Relaxed structures: NbWTi2O8

A uniaxial stress strained NbWTi2O8 along [100]. Positive strain is tensile. Indices refer to the conventional cell of the ordered crystal (Immm). The atoms and the rest of the lattice relaxed, so that the only stress is the imposed one.

NbWTi2O8 (Immm), relaxed in LDA (VASP):
{"group": "Immm", "cell": {"a": 5.778, "b": 6.594, "c": 6.772}, "sites": [["Nb", "2d", 0, 0.5, 0], ["O", "4g", 0, 0.1972, 0], ["O", "4h", 0, 0.2981, 0.5], ["O", "8m", 0.241, 0, 0.2904], ["Ti", "4e", 0.2493, 0, 0], ["W", "2c", 0, 0, 0.5]]}

NbWTi2O8 (Immm), relaxed in vdW-DF-cx (SIESTA):
{"group": "Immm", "cell": {"a": 5.83, "b": 6.628, "c": 6.812}, "sites": [["Nb", "2d", 0, 0.5, 0], ["O", "4g", 0, 0.1985, 0], ["O", "4h", 0, 0.298, 0.5], ["O", "8m", 0.2434, 0, 0.2917], ["Ti", "4e", 0.249, 0, 0], ["W", "2c", 0, 0, 0.5]]}

NbWTi2O8 (Immm), +1.5% uniaxial strain along [100], relaxed in r2SCAN (VASP):
{"group": "Immm", "cell": {"a": 5.927, "b": 6.601, "c": 6.782}, "sites": [["Nb", "2d", 0, 0.5, 0], ["O", "4g", 0, 0.1978, 0], ["O", "4h", 0, 0.2987, 0.5], ["O", "8m", 0.2444, 0, 0.2933], ["Ti", "4e", 0.2488, 0, 0], ["W", "2c", 0, 0, 0.5]]}

NbWTi2O8 (Immm), +1.5% uniaxial strain along [100], relaxed in PBEsol (GPAW):
{"group": "Immm", "cell": {"a": 5.888, "b": 6.59, "c": 6.765}, "sites": [["Nb", "2d", 0, 0.5, 0], ["O", "4g", 0, 0.1987, 0], ["O", "4h", 0, 0.2984, 0.5], ["O", "8m", 0.2435, 0, 0.2945], ["Ti", "4e", 0.2491, 0, 0], ["W", "2c", 0, 0, 0.5]]}

NbWTi2O8 (Immm), +1.5% uniaxial strain along [100], relaxed in LDA (VASP):
{"group": "Immm", "cell": {"a": 5.865, "b": 6.567, "c": 6.734}, "sites": [["Nb", "2d", 0, 0.5, 0], ["O", "4g", 0, 0.1962, 0], ["O", "4h", 0, 0.2995, 0.5], ["O", "8m", 0.2407, 0, 0.292], ["Ti", "4e", 0.2495, 0, 0], ["W", "2c", 0, 0, 0.5]]}

NbWTi2O8 (Immm), +1.5% uniaxial strain along [100], relaxed in vdW-DF-cx (SIESTA):
{"group": "Immm", "cell": {"a": 5.917, "b": 6.601, "c": 6.773}, "sites": [["Nb", "2d", 0, 0.5, 0], ["O", "4g", 0, 0.1976, 0], ["O", "4h", 0, 0.2994, 0.5], ["O", "8m", 0.243, 0, 0.2933], ["Ti", "4e", 0.2492, 0, 0], ["W", "2c", 0, 0, 0.5]]}

NbWTi2O8 (Immm), +3% uniaxial strain along [100], relaxed in r2SCAN (VASP):
{"group": "Immm", "cell": {"a": 6.014, "b": 6.576, "c": 6.742}, "sites": [["Nb", "2d", 0, 0.5, 0], ["O", "4g", 0, 0.1969, 0], ["O", "4h", 0, 0.3002, 0.5], ["O", "8m", 0.244, 0, 0.2952], ["Ti", "4e", 0.2491, 0, 0], ["W", "2c", 0, 0, 0.5]]}

NbWTi2O8 (Immm), +3% uniaxial strain along [100], relaxed in PBEsol (GPAW):
{"group": "Immm", "cell": {"a": 5.975, "b": 6.564, "c": 6.726}, "sites": [["Nb", "2d", 0, 0.5, 0], ["O", "4g", 0, 0.1979, 0], ["O", "4h", 0, 0.2998, 0.5], ["O", "8m", 0.2431, 0, 0.2962], ["Ti", "4e", 0.2494, 0, 0], ["W", "2c", 0, 0, 0.5]]}

NbWTi2O8 (Immm), +3% uniaxial strain along [100], relaxed in LDA (VASP):
{"group": "Immm", "cell": {"a": 5.952, "b": 6.541, "c": 6.695}, "sites": [["Nb", "2d", 0, 0.5, 0], ["O", "4g", 0, 0.1954, 0], ["O", "4h", 0, 0.3009, 0.5], ["O", "8m", 0.2404, 0, 0.2937], ["Ti", "4e", 0.2497, 0, 0], ["W", "2c", 0, 0, 0.5]]}

NbWTi2O8 (Immm), +3% uniaxial strain along [100], relaxed in vdW-DF-cx (SIESTA):
{"group": "Immm", "cell": {"a": 6.004, "b": 6.576, "c": 6.733}, "sites": [["Nb", "2d", 0, 0.5, 0], ["O", "4g", 0, 0.1968, 0], ["O", "4h", 0, 0.3007, 0.5], ["O", "8m", 0.2426, 0, 0.2949], ["Ti", "4e", 0.2494, 0, 0], ["W", "2c", 0, 0, 0.5]]}

NbWTi2O8 (Immm), +4.5% uniaxial strain along [100], relaxed in r2SCAN (VASP):
{"group": "Immm", "cell": {"a": 6.102, "b": 6.552, "c": 6.701}, "sites": [["Nb", "2d", 0, 0.5, 0], ["O", "4g", 0, 0.1962, 0], ["O", "4h", 0, 0.3016, 0.5], ["O", "8m", 0.2435, 0, 0.2969], ["Ti", "4e", 0.2494, 0, 0], ["W", "2c", 0, 0, 0.5]]}

NbWTi2O8 (Immm), +4.5% uniaxial strain along [100], relaxed in PBEsol (GPAW):
{"group": "Immm", "cell": {"a": 6.062, "b": 6.538, "c": 6.686}, "sites": [["Nb", "2d", 0, 0.5, 0], ["O", "4g", 0, 0.1972, 0], ["O", "4h", 0, 0.3011, 0.5], ["O", "8m", 0.2427, 0, 0.2977], ["Ti", "4e", 0.2497, 0, 0], ["W", "2c", 0, 0, 0.5]]}

NbWTi2O8 (Immm), +4.5% uniaxial strain along [100], relaxed in LDA (VASP):
{"group": "Immm", "cell": {"a": 6.038, "b": 6.516, "c": 6.654}, "sites": [["Nb", "2d", 0, 0.5, 0], ["O", "4g", 0, 0.1947, 0], ["O", "4h", 0, 0.3021, 0.5], ["O", "8m", 0.2398, 0, 0.2952], ["Ti", "4e", 0.2499, 0.5, 0.5], ["W", "2c", 0, 0, 0.5]]}

NbWTi2O8 (Immm), +4.5% uniaxial strain along [100], relaxed in vdW-DF-cx (SIESTA):
{"group": "Immm", "cell": {"a": 6.092, "b": 6.551, "c": 6.692}, "sites": [["Nb", "2d", 0, 0.5, 0], ["O", "4g", 0, 0.1962, 0], ["O", "4h", 0, 0.3019, 0.5], ["O", "8m", 0.242, 0, 0.2965], ["Ti", "4e", 0.2497, 0, 0], ["W", "2c", 0, 0, 0.5]]}

NbWTi2O8 (Immm), +4.5% uniaxial strain along [100], other dimensions held, relaxed in r2SCAN (VASP):
{"group": "Immm", "cell": {"a": 6.102, "b": 6.628, "c": 6.82}, "sites": [["Nb", "2d", 0, 0.5, 0], ["O", "4g", 0, 0.1964, 0], ["O", "4h", 0, 0.3006, 0.5], ["O", "8m", 0.2437, 0, 0.2978], ["Ti", "4e", 0.2488, 0, 0], ["W", "2c", 0, 0, 0.5]]}

NbWTi2O8 (Immm), +4.5% uniaxial strain along [100], other dimensions held, relaxed in PBEsol (GPAW):
{"group": "Immm", "cell": {"a": 6.062, "b": 6.617, "c": 6.803}, "sites": [["Nb", "2d", 0, 0.5, 0], ["O", "4g", 0, 0.1974, 0], ["O", "4h", 0, 0.3001, 0.5], ["O", "8m", 0.2428, 0, 0.2986], ["Ti", "4e", 0.2491, 0, 0], ["W", "2c", 0, 0, 0.5]]}

NbWTi2O8 (Immm), +4.5% uniaxial strain along [100], other dimensions held, relaxed in LDA (VASP):
{"group": "Immm", "cell": {"a": 6.038, "b": 6.594, "c": 6.772}, "sites": [["Nb", "2d", 0, 0.5, 0], ["O", "4g", 0, 0.195, 0], ["O", "4h", 0, 0.3011, 0.5], ["O", "8m", 0.24, 0, 0.296], ["Ti", "4e", 0.2494, 0, 0], ["W", "2c", 0, 0, 0.5]]}

NbWTi2O8 (Immm), +4.5% uniaxial strain along [100], other dimensions held, relaxed in vdW-DF-cx (SIESTA):
{"group": "Immm", "cell": {"a": 6.092, "b": 6.628, "c": 6.812}, "sites": [["Nb", "2d", 0, 0.5, 0], ["O", "4g", 0, 0.1964, 0], ["O", "4h", 0, 0.3011, 0.5], ["O", "8m", 0.2421, 0, 0.2972], ["Ti", "4e", 0.2491, 0, 0], ["W", "2c", 0, 0, 0.5]]}
